Relaxed structures: MoC

Shear strain was applied to MoC between [0001] and [11-20]. The strain is the decrease of the right angle between them, in hundredths of a radian. Only the atoms relaxed in the strained cells.

MoC (P-6m2), relaxed in TM (VASP):
{"group": "P-6m2", "cell": {"a": 2.901, "c": 2.82}, "sites": [["C", "1b", 0, 0, 0.5], ["Mo", "1e", "2/3", "1/3", 0]]}

MoC (P-6m2), relaxed in HISS (our DFT code):
{"group": "P-6m2", "cell": {"a": 2.877, "c": 2.791}, "sites": [["C", "1b", 0, 0, 0.5], ["Mo", "1e", "2/3", "1/3", 0]]}

MoC (P-6m2), +1.8% shear strain between [0001] and [11-20], relaxed in r2SCAN (our DFT code):
{"group": "C2", "cell": {"a": 2.911, "b": 5.042, "c": 2.818, "beta": 91.03}, "sites": [["C", "2b", 0, 0.3333, 0.5], ["Mo", "2a", 0, 0.0001, 0]]}

MoC (P-6m2), +1.8% shear strain between [0001] and [11-20], relaxed in PBEsol (GPAW):
{"group": "C2", "cell": {"a": 2.889, "b": 5.004, "c": 2.805, "beta": 91.03}, "sites": [["C", "2b", 0, 0.3333, 0.5], ["Mo", "2a", 0, 0.0001, 0]]}

MoC (P-6m2), +1.8% shear strain between [0001] and [11-20], relaxed in LDA (VASP):
{"group": "C2", "cell": {"a": 2.879, "b": 4.986, "c": 2.795, "beta": 91.03}, "sites": [["C", "2b", 0, 0.3333, 0.5], ["Mo", "2a", 0, 0.0001, 0]]}

MoC (P-6m2), +1.8% shear strain between [0001] and [11-20], relaxed in r2SCAN+rVV10 (VASP):
{"group": "C2", "cell": {"a": 2.908, "b": 5.037, "c": 2.817, "beta": 91.03}, "sites": [["C", "2b", 0, 0.3333, 0.5], ["Mo", "2a", 0, 0.0001, 0]]}

MoC (P-6m2), +1.8% shear strain between [0001] and [11-20], relaxed in TM (VASP):
{"group": "C2", "cell": {"a": 2.902, "b": 5.025, "c": 2.82, "beta": 91.03}, "sites": [["C", "2b", 0, 0.3333, 0.5], ["Mo", "2a", 0, 0.0001, 0]]}

MoC (P-6m2), +1.8% shear strain between [0001] and [11-20], relaxed in HSE06 (our DFT code):
{"group": "C2", "cell": {"a": 2.889, "b": 5.003, "c": 2.802, "beta": 91.03}, "sites": [["C", "2b", 0, 0.3333, 0.5], ["Mo", "2a", 0, 0.0001, 0]]}

MoC (P-6m2), +1.8% shear strain between [0001] and [11-20], relaxed in HISS (our DFT code):
{"group": "C2", "cell": {"a": 2.877, "b": 4.983, "c": 2.791, "beta": 91.03}, "sites": [["C", "2b", 0, 0.3333, 0.5], ["Mo", "2a", 0, 0.0001, 0]]}

MoC (P-6m2), +3.6% shear strain between [0001] and [11-20], relaxed in r2SCAN (our DFT code):
{"group": "C2", "cell": {"a": 2.911, "b": 5.042, "c": 2.818, "beta": 92.06}, "sites": [["C", "2b", 0, 0.3331, 0.5], ["Mo", "2a", 0, 0.0002, 0]]}

MoC (P-6m2), +3.6% shear strain between [0001] and [11-20], relaxed in PBEsol (GPAW):
{"group": "C2", "cell": {"a": 2.889, "b": 5.004, "c": 2.805, "beta": 92.06}, "sites": [["C", "2b", 0, 0.3331, 0.5], ["Mo", "2a", 0, 0.0002, 0]]}

MoC (P-6m2), +3.6% shear strain between [0001] and [11-20], relaxed in LDA (VASP):
{"group": "C2", "cell": {"a": 2.879, "b": 4.986, "c": 2.795, "beta": 92.06}, "sites": [["C", "2b", 0, 0.3331, 0.5], ["Mo", "2a", 0, 0.0002, 0]]}

MoC (P-6m2), +3.6% shear strain between [0001] and [11-20], relaxed in r2SCAN+rVV10 (VASP):
{"group": "C2", "cell": {"a": 2.909, "b": 5.037, "c": 2.818, "beta": 92.06}, "sites": [["C", "2b", 0, 0.3331, 0.5], ["Mo", "2a", 0, 0.0002, 0]]}

MoC (P-6m2), +3.6% shear strain between [0001] and [11-20], relaxed in TM (VASP):
{"group": "C2", "cell": {"a": 2.902, "b": 5.025, "c": 2.821, "beta": 92.06}, "sites": [["C", "2b", 0, 0.3331, 0.5], ["Mo", "2a", 0, 0.0002, 0]]}

MoC (P-6m2), +3.6% shear strain between [0001] and [11-20], relaxed in HSE06 (our DFT code):
{"group": "C2", "cell": {"a": 2.889, "b": 5.003, "c": 2.802, "beta": 92.06}, "sites": [["C", "2b", 0, 0.3331, 0.5], ["Mo", "2a", 0, 0.0002, 0]]}

MoC (P-6m2), +3.6% shear strain between [0001] and [11-20], relaxed in HISS (our DFT code):
{"group": "C2", "cell": {"a": 2.878, "b": 4.983, "c": 2.791, "beta": 92.06}, "sites": [["C", "2b", 0, 0.3331, 0.5], ["Mo", "2a", 0, 0.0002, 0]]}

MoC (P-6m2), +5.4% shear strain between [0001] and [11-20], relaxed in r2SCAN (our DFT code):
{"group": "C2", "cell": {"a": 2.912, "b": 5.042, "c": 2.819, "beta": 93.09}, "sites": [["C", "2b", 0, 0.3328, 0.5], ["Mo", "2a", 0, 0.0005, 0]]}

MoC (P-6m2), +5.4% shear strain between [0001] and [11-20], relaxed in PBEsol (GPAW):
{"group": "C2", "cell": {"a": 2.89, "b": 5.004, "c": 2.806, "beta": 93.09}, "sites": [["C", "2b", 0, 0.3328, 0.5], ["Mo", "2a", 0, 0.0005, 0]]}

MoC (P-6m2), +5.4% shear strain between [0001] and [11-20], relaxed in LDA (VASP):
{"group": "C2", "cell": {"a": 2.88, "b": 4.986, "c": 2.796, "beta": 93.09}, "sites": [["C", "2b", 0, 0.3328, 0.5], ["Mo", "2a", 0, 0.0005, 0]]}

MoC (P-6m2), +5.4% shear strain between [0001] and [11-20], relaxed in r2SCAN+rVV10 (VASP):
{"group": "C2", "cell": {"a": 2.909, "b": 5.037, "c": 2.818, "beta": 93.09}, "sites": [["C", "2b", 0, 0.3328, 0.5], ["Mo", "2a", 0, 0.0005, 0]]}

MoC (P-6m2), +5.4% shear strain between [0001] and [11-20], relaxed in TM (VASP):
{"group": "C2", "cell": {"a": 2.902, "b": 5.025, "c": 2.821, "beta": 93.09}, "sites": [["C", "2b", 0, 0.3328, 0.5], ["Mo", "2a", 0, 0.0005, 0]]}

MoC (P-6m2), +5.4% shear strain between [0001] and [11-20], relaxed in HSE06 (our DFT code):
{"group": "C2", "cell": {"a": 2.889, "b": 5.003, "c": 2.803, "beta": 93.09}, "sites": [["C", "2b", 0, 0.3328, 0.5], ["Mo", "2a", 0, 0.0005, 0]]}

MoC (P-6m2), +5.4% shear strain between [0001] and [11-20], relaxed in HISS (our DFT code):
{"group": "C2", "cell": {"a": 2.878, "b": 4.983, "c": 2.792, "beta": 93.09}, "sites": [["C", "2b", 0, 0.3328, 0.5], ["Mo", "2a", 0, 0.0005, 0]]}
